Relaxed structures: Mn3Si2Te6

Hydrostatic pressure was applied to Mn3Si2Te6. The atoms and the lattice relaxed at each pressure.

Mn3Si2Te6 (P-31c), spin-polarized, not the ground state, relaxed in PBEsol (Quantum ESPRESSO):
{"group": "P-31c", "cell": {"a": 6.908, "c": 13.452}, "sites": [["Mn", "2c", "1/3", "2/3", 0.25], ["Mn", "4f", "1/3", "2/3", 0.0066], ["Si", "4e", 0, 0, 0.0862], ["Te", "12i", 0.0089, 0.3615, 0.6299]]}

Mn3Si2Te6 (P-31c), at 1.5 GPa, spin-polarized, not the ground state, relaxed in PBEsol (Quantum ESPRESSO):
{"group": "P-31c", "cell": {"a": 6.908, "c": 12.704}, "sites": [["Mn", "2c", "1/3", "2/3", 0.25], ["Mn", "4f", "1/3", "2/3", 0.0109], ["Si", "4e", 0, 0, 0.0905], ["Te", "12i", 0.0126, 0.3637, 0.6326]]}

Mn3Si2Te6 (P-31c), at 3 GPa, spin-polarized, not the ground state, relaxed in PBEsol (Quantum ESPRESSO):
{"group": "P-31c", "cell": {"a": 6.933, "c": 11.942}, "sites": [["Mn", "2c", "1/3", "2/3", 0.25], ["Mn", "4f", "1/3", "2/3", 0.013], ["Si", "4e", 0, 0, 0.0959], ["Te", "12i", 0.013, 0.3646, 0.6338]]}

Mn3Si2Te6 (P-31c), at 4.5 GPa, spin-polarized, not the ground state, relaxed in PBEsol (Quantum ESPRESSO):
{"group": "P-31c", "cell": {"a": 6.931, "c": 11.519}, "sites": [["Mn", "2c", "1/3", "2/3", 0.25], ["Mn", "4f", "1/3", "2/3", 0.0139], ["Si", "4e", 0, 0, 0.0994], ["Te", "12i", 0.0132, 0.3652, 0.6337]]}

Mn3Si2Te6 (P-31c), at 6 GPa, spin-polarized, not the ground state, relaxed in PBEsol (Quantum ESPRESSO):
{"group": "P-31c", "cell": {"a": 6.909, "c": 11.321}, "sites": [["Mn", "2c", "1/3", "2/3", 0.25], ["Mn", "4f", "1/3", "2/3", 0.0137], ["Si", "4e", 0, 0, 0.1011], ["Te", "12i", 0.0138, 0.3659, 0.6334]]}
